Relaxed structures: HgN2

In HgN2, every N atom was replaced by P or As. Each began in the structure of HgN2, and the atoms and the lattice relaxed within its symmetry.

HgP2 (C2/m), unstable to distortion according to a learned potential, relaxed in rev-vdW-DF2 (VASP):
{"group": "C2/m", "cell": {"a": 3.16, "b": 5.362, "c": 8.065, "beta": 101.08}, "sites": [["Hg", "2a", 0, 0, 0], ["P", "4i", 0.203, 0, 0.4041]]}

HgP2 (C2/m), unstable to distortion according to a learned potential, relaxed in HISS (our DFT code):
{"group": "C2/m", "cell": {"a": 3.11, "b": 5.333, "c": 8.222, "beta": 100.89}, "sites": [["Hg", "2a", 0, 0, 0], ["P", "4i", 0.205, 0, 0.4097]]}
